Orthorhombic AgCuIn from first principles

This crystal was derived from AgCuHg (Imma; itself made from MgCu2 by substitution) by replacing Hg by In.

How was it computed?
Structure relaxed by PBEsol in the program GPAW. Relaxed separately: the machine-learned potential MACE-MPA-0.

Computing times, on virtual CPUs of a shared server
Method | k-points | One run
PBEsol (GPAW) | 10×10×10 | 2.3 min on 6 CPUs
r2SCAN+rVV10 (VASP) | 10×10×10 | not given
MACE-MPA-0 | n/a | under 1 s on 1 CPU
One run is the wall time to compute the 6-atom cell from scratch, at fixed geometry with those k-points, plus any analysis of its bands, orbitals and charges, which differs between methods.

A machine-learned potential finds that this structure, once disturbed, distorts and gains at least 15 meV per atom. The density of states is a broadened average over interpolated bands, and can be 20% or more from the value at the Fermi level itself.

Where are the atoms?
{"space_group": "Imma (No. 74)", "abc_angstrom": [5.103, 5.395, 7.352], "angles": [90, 90, 90], "sites": [["Cu", "4d", 0.25, 0.25, 0.75], ["Ag", "4a", 0, 0, 0], ["In", "4e", 0, 0.25, 0.3819]]}

What does the calculation predict?
Formation energy (eV/atom): PBEsol gives 0.029, MACE-MPA-0 gives 0.046
Volume per atom (Å³): PBEsol gives 16.87, MACE-MPA-0 gives 18.12
Bulk modulus (GPa): MACE-MPA-0 gives 73
Density of states at E_F (states/eV per atom): PBEsol gives 0.29

It has no band gap in PBEsol.

What is known of its stability?
At 0 K, MACE-MPA-0 finds it unstable, with imaginary vibration at the zone centre (down to 39i cm⁻¹). In PBEsol it is unstable against its elements.